Relaxed structures: Pt3S2Se4

A uniaxial stress strained Pt3S2Se4 along [001]. Positive strain is tensile. Indices refer to the conventional cell of the ordered crystal (Cm). The atoms and the rest of the lattice relaxed, so that the only stress is the imposed one.

Pt3S2Se4 (Cm), -1% uniaxial strain along [001], relaxed in LDA (GPAW):
{"group": "Cm", "cell": {"a": 11.342, "b": 3.693, "c": 7.822, "beta": 91.91}, "sites": [["Pt", "2a", 0.1654, 0.5, 0.3395], ["Pt", "2a", 0.3316, 0, 0.67], ["Pt", "2a", 0.4964, 0.5, 0.9969], ["S", "2a", 0.1392, 0, 0.5322], ["S", "2a", 0.3041, 0.5, 0.8622], ["Se", "2a", 0.0352, 0.5, 0.7945], ["Se", "2a", 0.1972, 0, 0.1334], ["Se", "2a", 0.3682, 0.5, 0.4679], ["Se", "2a", 0.4627, 0, 0.2033]]}

Pt3S2Se4 (Cm), +1% uniaxial strain along [001], relaxed in LDA (GPAW):
{"group": "Cm", "cell": {"a": 11.309, "b": 3.665, "c": 7.98, "beta": 92.32}, "sites": [["Pt", "2a", 0.1653, 0.5, 0.3398], ["Pt", "2a", 0.3319, 0, 0.6694], ["Pt", "2a", 0.4963, 0.5, 0.9971], ["S", "2a", 0.1391, 0, 0.5303], ["S", "2a", 0.3041, 0.5, 0.8594], ["Se", "2a", 0.0356, 0.5, 0.797], ["Se", "2a", 0.197, 0, 0.1361], ["Se", "2a", 0.3686, 0.5, 0.4697], ["Se", "2a", 0.4621, 0, 0.2013]]}

Pt3S2Se4 (Cm), +2% uniaxial strain along [001], relaxed in LDA (GPAW):
{"group": "Cm", "cell": {"a": 11.298, "b": 3.652, "c": 8.059, "beta": 92.61}, "sites": [["Pt", "2a", 0.1652, 0.5, 0.3399], ["Pt", "2a", 0.3321, 0, 0.6691], ["Pt", "2a", 0.4962, 0.5, 0.9971], ["S", "2a", 0.1391, 0, 0.5292], ["S", "2a", 0.3041, 0.5, 0.8578], ["Se", "2a", 0.0357, 0.5, 0.7983], ["Se", "2a", 0.1969, 0, 0.1377], ["Se", "2a", 0.3688, 0.5, 0.4707], ["Se", "2a", 0.4619, 0, 0.2001]]}

Pt3S2Se4 (Cm), +2% uniaxial strain along [001], other dimensions held, relaxed in LDA (GPAW):
{"group": "Cm", "cell": {"a": 11.324, "b": 3.679, "c": 8.059, "beta": 92.13}, "sites": [["Pt", "2a", 0.1652, 0.5, 0.3399], ["Pt", "2a", 0.3321, 0, 0.6691], ["Pt", "2a", 0.4962, 0.5, 0.9972], ["S", "2a", 0.1399, 0, 0.529], ["S", "2a", 0.3049, 0.5, 0.8577], ["Se", "2a", 0.0349, 0.5, 0.7985], ["Se", "2a", 0.1962, 0, 0.1379], ["Se", "2a", 0.368, 0.5, 0.4708], ["Se", "2a", 0.4626, 0, 0.1999]]}
